Relaxed structures: SiC

In SiC, every Si atom was replaced by Sn or Hf. Each began in the structure of SiC, and the atoms and the lattice relaxed within its symmetry.

HfC (F-43m), relaxed in PBEsol (VASP):
{"group": "F-43m", "cell": {"a": 4.995}, "sites": [["C", "4a", 0, 0, 0], ["Hf", "4c", 0.25, 0.25, 0.25]]}
